Computed properties of Ge5Se2I6 (C2/m)

Ge5Se2I6 was modelled from Pb5S2I6 (C2/m) by replacing S by Se, then replacing Pb by Ge.

The geometry is from r2SCAN+rVV10 (VASP, 520 eV cutoff) under symmetry constraints. Single-point runs followed with the hybrid HSE06 (VASP). Values from rev-vdW-DF2 (VASP) follow a separate relaxation.

Computing times, on virtual CPUs of a shared Intel Xeon server
Method | k-points | One run
r2SCAN+rVV10 (VASP) | 7×7×2 | 6.6 min on 16 CPUs
rev-vdW-DF2 (VASP) | 7×7×2 | 3.8 min on 16 CPUs
HSE06 (VASP) | 4×4×1 | 13 min on 16 CPUs
One run is the wall time to compute the 13-atom cell from scratch, at fixed geometry with those k-points, plus any analysis of its bands, orbitals and charges, which differs between methods.

Spin-orbit coupling is left out of the properties listed below, though the crystal holds I. The formation energy's elemental references include the I2 molecule.

Property | r2SCAN+rVV10 | HSE06 | rev-vdW-DF2
Band gap (eV) | 1.18 | 1.56 | 1.09
Formation energy (eV/atom) | −0.410 | n/a | −0.479
Volume per atom (Å³) | 31.20 | n/a | 31.16
Harmonic-mean electron mass (m_e) | 0.411 | n/a | 0.422
Harmonic-mean hole mass (m_e) | 0.66 | n/a | 0.87

In r2SCAN+rVV10 the gap is indirect; the valence edge is mainly I p and Ge s; the conduction edge is mainly Ge p.

The crystal is monoclinic (C2/m). Its primitive cell in extended XYZ format, in Å:
13
Lattice="6.8183 -2.0793 -0.0251 6.8183 2.0793 -0.0251 -1.9846 0 14.3121" pbc="T T T"
Se 2.844 0 8.504
Se 8.808 0 5.758
I 1.249 0 2.779
I 10.403 0 11.483
I 4.946 0 0.928
I 6.706 0 13.334
I 5.022 0 4.996
I 6.63 0 9.266
Ge 0 0 0
Ge 0.797 0 7.027
Ge 10.855 0 7.235
Ge 1.626 0 10.801
Ge 10.026 0 3.461